Relaxed structures: TiAl2

The amount of Ru in TiAl2 was varied, by putting it in place of one Al atom (site 1 of 3) in cells of 36, 24 and 12 atoms. In each cell the atoms and the lattice relaxed.

TiAl2 (Cmmm), relaxed in optB88-vdW (CP2K):
{"group": "Cmmm", "cell": {"a": 3.933, "b": 12.158, "c": 4.008}, "sites": [["Al", "2a", 0, 0, 0], ["Al", "2c", 0, 0.5, 0.5], ["Al", "4j", 0, 0.1733, 0.5], ["Ti", "4i", 0, 0.3441, 0]]}

Ru substituting for Al (site 1 of 3) in TiAl2 (Cmmm), 4.17% Ru, relaxed in r2SCAN (our DFT code):
{"group": "Cmmm", "cell": {"a": 11.735, "b": 12.031, "c": 7.968}, "sites": [["Al", "2d", 0, 0, 0.5], ["Al", "4g", 0.1658, 0.5, 0], ["Al", "4h", 0.1677, 0.5, 0.5], ["Al", "4l", 0, 0.5, 0.2504], ["Al", "8n", 0, 0.1668, 0.2448], ["Al", "8o", 0.1604, 0, 0.2437], ["Al", "16r", 0.1665, 0.3272, 0.2499], ["Ru", "2a", 0, 0, 0], ["Ti", "4i", 0, 0.3431, 0], ["Ti", "4j", 0, 0.3414, 0.5], ["Ti", "8p", 0.1687, 0.1593, 0], ["Ti", "8q", 0.1661, 0.1564, 0.5]]}

Ru substituting for Al (site 1 of 3) in TiAl2 (Cmmm), 4.17% Ru, relaxed in PBEsol (our DFT code):
{"group": "Cmmm", "cell": {"a": 11.697, "b": 12.011, "c": 7.923}, "sites": [["Al", "2d", 0, 0, 0.5], ["Al", "4g", 0.1659, 0.5, 0], ["Al", "4h", 0.1678, 0.5, 0.5], ["Al", "4l", 0, 0.5, 0.2507], ["Al", "8n", 0, 0.1671, 0.2441], ["Al", "8o", 0.1603, 0, 0.2433], ["Al", "16r", 0.1664, 0.327, 0.25], ["Ru", "2a", 0, 0, 0], ["Ti", "4i", 0, 0.3434, 0], ["Ti", "4j", 0, 0.3414, 0.5], ["Ti", "8p", 0.1688, 0.1595, 0], ["Ti", "8q", 0.1659, 0.1562, 0.5]]}

Ru substituting for Al (site 1 of 3) in TiAl2 (Cmmm), 4.17% Ru, relaxed in r2SCAN+SOC (our DFT code):
{"group": "Cmmm", "cell": {"a": 11.739, "b": 12.026, "c": 7.967}, "sites": [["Al", "2d", 0, 0, 0.5], ["Al", "4g", 0.1658, 0.5, 0], ["Al", "4h", 0.1677, 0.5, 0.5], ["Al", "4l", 0, 0.5, 0.2504], ["Al", "8n", 0, 0.1669, 0.2448], ["Al", "8o", 0.1604, 0, 0.2438], ["Al", "16r", 0.1665, 0.3272, 0.2499], ["Ru", "2a", 0, 0, 0], ["Ti", "4i", 0, 0.3431, 0], ["Ti", "4j", 0, 0.3414, 0.5], ["Ti", "8p", 0.1687, 0.1592, 0], ["Ti", "8q", 0.166, 0.1563, 0.5]]}

Ru substituting for Al (site 1 of 3) in TiAl2 (Cmmm), 4.17% Ru, relaxed in HSE06 (our DFT code):
{"group": "Cmmm", "cell": {"a": 11.709, "b": 12.006, "c": 7.983}, "sites": [["Al", "2d", 0, 0, 0.5], ["Al", "4g", 0.1658, 0.5, 0], ["Al", "4h", 0.168, 0.5, 0.5], ["Al", "4l", 0, 0.5, 0.2501], ["Al", "8n", 0, 0.1669, 0.2441], ["Al", "8o", 0.1596, 0, 0.2429], ["Al", "16r", 0.1665, 0.3266, 0.2495], ["Ru", "2a", 0, 0, 0], ["Ti", "4i", 0, 0.3427, 0], ["Ti", "4j", 0, 0.3407, 0.5], ["Ti", "8p", 0.1685, 0.1597, 0], ["Ti", "8q", 0.1659, 0.1568, 0.5]]}

Ru substituting for Al (site 1 of 3) in TiAl2 (Cmmm), 6.25% Ru, relaxed in r2SCAN (our DFT code):
{"group": "C2/m", "cell": {"a": 8.869, "b": 12.018, "c": 7.811, "beta": 116.08}, "sites": [["Al", "2c", 0, 0, 0.5], ["Al", "4i", 0.0036, 0.5, 0.252], ["Al", "4i", 0.2431, 0, 0.3608], ["Al", "4i", 0.2435, 0, 0.8826], ["Al", "8j", 0.2445, 0.1681, 0.1218], ["Al", "8j", 0.2497, 0.1715, 0.6257], ["Ru", "2a", 0, 0, 0], ["Ti", "4g", 0, 0.3441, 0], ["Ti", "4h", 0, 0.3436, 0.5], ["Ti", "8j", 0.0003, 0.1606, 0.7482]]}

Ru substituting for Al (site 1 of 3) in TiAl2 (Cmmm), 6.25% Ru, relaxed in PBEsol (our DFT code):
{"group": "C2/m", "cell": {"a": 8.826, "b": 11.993, "c": 7.782, "beta": 116.11}, "sites": [["Al", "2c", 0, 0, 0.5], ["Al", "4i", 0.0039, 0.5, 0.2522], ["Al", "4i", 0.2428, 0, 0.3605], ["Al", "4i", 0.2432, 0, 0.8825], ["Al", "8j", 0.244, 0.1684, 0.1214], ["Al", "8j", 0.2497, 0.1717, 0.6257], ["Ru", "2a", 0, 0, 0], ["Ti", "4g", 0, 0.3443, 0], ["Ti", "4h", 0, 0.3436, 0.5], ["Ti", "8j", 0.0003, 0.1606, 0.7481]]}

Ru substituting for Al (site 1 of 3) in TiAl2 (Cmmm), 6.25% Ru, relaxed in r2SCAN+SOC (our DFT code):
{"group": "C2/m", "cell": {"a": 8.869, "b": 12.013, "c": 7.814, "beta": 116.09}, "sites": [["Al", "2c", 0, 0, 0.5], ["Al", "4i", 0.0035, 0.5, 0.2519], ["Al", "4i", 0.243, 0, 0.3609], ["Al", "4i", 0.2435, 0, 0.8824], ["Al", "8j", 0.2445, 0.1681, 0.1217], ["Al", "8j", 0.2497, 0.1715, 0.6257], ["Ru", "2a", 0, 0, 0], ["Ti", "4g", 0, 0.3441, 0], ["Ti", "4h", 0, 0.3437, 0.5], ["Ti", "8j", 0.0003, 0.1606, 0.7482]]}

Ru substituting for Al (site 1 of 3) in TiAl2 (Cmmm), 6.25% Ru, relaxed in HSE06 (our DFT code):
{"group": "C2/m", "cell": {"a": 8.871, "b": 11.991, "c": 7.802, "beta": 116.04}, "sites": [["Al", "2c", 0, 0, 0.5], ["Al", "4i", 0.0039, 0.5, 0.2523], ["Al", "4i", 0.2413, 0, 0.3587], ["Al", "4i", 0.2417, 0, 0.8829], ["Al", "8j", 0.243, 0.1684, 0.121], ["Al", "8j", 0.2492, 0.1721, 0.6257], ["Ru", "2a", 0, 0, 0], ["Ti", "4g", 0, 0.3439, 0], ["Ti", "4h", 0, 0.3432, 0.5], ["Ti", "8j", 0.0003, 0.1622, 0.7487]]}

Ru substituting for Al (site 1 of 3) in TiAl2 (Cmmm), 12.5% Ru, relaxed in r2SCAN (our DFT code):
{"group": "C2/m", "cell": {"a": 7.793, "b": 8.0, "c": 6.25, "beta": 108.2}, "sites": [["Al", "2b", 0, 0.5, 0], ["Al", "4e", 0.25, 0.25, 0], ["Al", "8j", 0.0832, 0.2458, 0.3337], ["Ru", "2a", 0, 0, 0], ["Ti", "4i", 0.1694, 0.5, 0.6839], ["Ti", "4i", 0.1726, 0, 0.6841]]}

Ru substituting for Al (site 1 of 3) in TiAl2 (Cmmm), 12.5% Ru, relaxed in PBEsol (our DFT code):
{"group": "C2/m", "cell": {"a": 7.768, "b": 7.955, "c": 6.231, "beta": 108.15}, "sites": [["Al", "2b", 0, 0.5, 0], ["Al", "4e", 0.25, 0.25, 0], ["Al", "8j", 0.0833, 0.2451, 0.334], ["Ru", "2a", 0, 0, 0], ["Ti", "4i", 0.1688, 0.5, 0.6834], ["Ti", "4i", 0.1731, 0, 0.6846]]}

Ru substituting for Al (site 1 of 3) in TiAl2 (Cmmm), 12.5% Ru, relaxed in r2SCAN+SOC (our DFT code):
{"group": "C2/m", "cell": {"a": 7.792, "b": 8.001, "c": 6.25, "beta": 108.2}, "sites": [["Al", "2b", 0, 0.5, 0], ["Al", "4e", 0.25, 0.25, 0], ["Al", "8j", 0.0832, 0.2459, 0.3338], ["Ru", "2a", 0, 0, 0], ["Ti", "4i", 0.1694, 0.5, 0.684], ["Ti", "4i", 0.1726, 0, 0.6841]]}

Ru substituting for Al (site 1 of 3) in TiAl2 (Cmmm), 12.5% Ru, relaxed in HSE06 (our DFT code):
{"group": "C2/m", "cell": {"a": 7.779, "b": 8.012, "c": 6.23, "beta": 108.28}, "sites": [["Al", "2b", 0, 0.5, 0], ["Al", "4e", 0.25, 0.25, 0], ["Al", "8j", 0.0832, 0.2458, 0.3343], ["Ru", "2a", 0, 0, 0], ["Ti", "4i", 0.1701, 0.5, 0.6845], ["Ti", "4i", 0.1717, 0, 0.6832]]}

Ru substituting for Al (site 1 of 3) in TiAl2 (Cmmm), 12.5% Ru, relaxed in optB88-vdW (CP2K):
{"group": "C2/m", "cell": {"a": 7.843, "b": 8.045, "c": 6.273, "beta": 108.15}, "sites": [["Al", "2b", 0, 0.5, 0], ["Al", "4e", 0.25, 0.25, 0], ["Al", "8j", 0.0833, 0.2452, 0.3347], ["Ru", "2a", 0, 0, 0], ["Ti", "4i", 0.1684, 0.5, 0.6832], ["Ti", "4i", 0.1738, 0, 0.6847]]}
